Computed properties of Mg2Cd2HgSe5 (C2)

Mg2Cd2HgSe5 was built from Mg2Cd2HgTe5 (C2; itself made from CdTe by substitution) by replacing Te by Se.

Structure relaxed by r2SCAN in our DFT code. Also run on that structure: the hybrid HSE06@PBE (GPAW). Relaxed separately: PBEsol (our DFT code).

Computing times, on virtual CPUs of a shared Intel Xeon (Granite Rapids) server
Method | k-points | One run
r2SCAN (our DFT code) | 5×5×4 | 2.4 min on 4 CPUs
r2SCAN (GPAW) | 5×5×4 | not given
PBEsol (our DFT code) | 5×5×4 | 3.4 min on 2 CPUs
r2SCAN+D3(BJ)-ATM (our DFT code) | 5×5×4 | 2.2 min on 2 CPUs
HSE06@PBE (GPAW) | 3×3×2 | not given
One run is the wall time to compute the 10-atom cell from scratch, at fixed geometry with those k-points, plus any analysis of its bands, orbitals and charges, which differs between methods.

Spin-orbit coupling is left out of the properties listed below, though the crystal holds Hg.

The crystal is monoclinic (C2). Its primitive cell in JSON:
{"lattice_angstrom": [[6.7979, -3.0341, -0.0105], [6.7979, 3.0341, -0.0105], [-6.8084, 0.0, 6.7733]], "species": ["Mg", "Mg", "Cd", "Cd", "Se", "Se", "Se", "Se", "Se", "Hg"], "fractional": [[0.2026, 0.3989, 0.9019], [0.6011, 0.7974, 0.0981], [0.8016, 0.0026, 0.7035], [0.9974, 0.1984, 0.2965], [0.2561, 0.9601, 0.8116], [0.4543, 0.1372, 0.3922], [0.6357, 0.3643, 0.0], [0.8628, 0.5457, 0.6078], [0.0399, 0.7439, 0.1884], [0.3986, 0.6014, 0.5]]}

Mg has 4 Se at 2.57 to 2.58 Å; Cd has 4 Se at 2.65 to 2.66 Å; Hg has 4 Se at 2.68 Å.

At 0 K, PBEsol finds no imaginary vibration at the zone centre.

Property | Method and value
Band gap (eV) | r2SCAN gives 1.48, HSE06@PBE gives 1.81, PBEsol gives 0.94
Formation energy (eV/atom) | r2SCAN gives −0.938, PBEsol gives −0.748
Volume per atom (Å³) | r2SCAN gives 27.90, PBEsol gives 27.43
Harmonic-mean electron mass (m_e) | r2SCAN gives 0.147
Harmonic-mean hole mass (m_e) | r2SCAN gives 0.41

In r2SCAN the gap is direct; the valence edge is mainly Se p.